Crystal record: Ni2InSb (P4/mmm)

This crystal was built from Ag2InSb (P4/mmm; itself made from Ag3In by substitution) by replacing Ag by Ni.

How was it computed?
PBEsol: plane-wave DFT (GPAW), gave the structure
PET-OMat-S: machine-learned potential, relaxed for itself
PBE: plane-wave DFT (VASP), relaxed for itself

Computing times, on virtual CPUs of a shared server
Method | k-points | One run
PBEsol (GPAW) | 8×8×8 | 2.3 min on 2 CPUs
PBE (VASP) | 8×8×8 | not given
PET-OMat-S | n/a | under 1 s on 1 CPU
One run is the wall time to compute the 4-atom cell from scratch, at fixed geometry with those k-points, plus any analysis of its bands, orbitals and charges, which differs between methods.

The cell's proportions changed by 30% as it relaxed. A machine-learned potential finds that this structure, once disturbed, distorts and gains at least 156 meV per atom. The density of states is a broadened average over interpolated bands, and can be 20% or more from the value at the Fermi level itself. In a related crystal, the density of states at E_F still moved on a denser k-mesh. The properties listed below are for a state with no moment on Ni. The Fermi velocity is from interpolated bands, which at times puts it 10 to 20% too low.

Where are the atoms?
The crystal is tetragonal (P4/mmm). Its primitive cell in fractional coordinates:
a, b, c = 4.38, 4.38, 3.255 Å; α, β, γ = 90°, 90°, 90°
Ni 0.5 0 0.5
Ni 0 0.5 0.5
In 0 0 0
Sb 0.5 0.5 0

What is known of its stability?
At 0 K, PET-OMat-S finds it unstable, with imaginary vibration at the zone centre (down to 41i cm⁻¹).

What does the calculation predict?
Property | PBEsol | PET-OMat-S | PBE
Formation energy (eV/atom) | 0.000 | 0.038 | n/a
Volume per atom (Å³) | 15.61 | 16.31 | 16.50
Bulk modulus (GPa) | n/a | 105 | n/a
Density of states at E_F (states/eV per atom) | 0.48 | n/a | 0.52
Mean Fermi velocity (10⁵ m/s) | 5.2 | n/a | 4.9

It has no band gap in PBEsol, and the states at the Fermi level are mainly Ni d.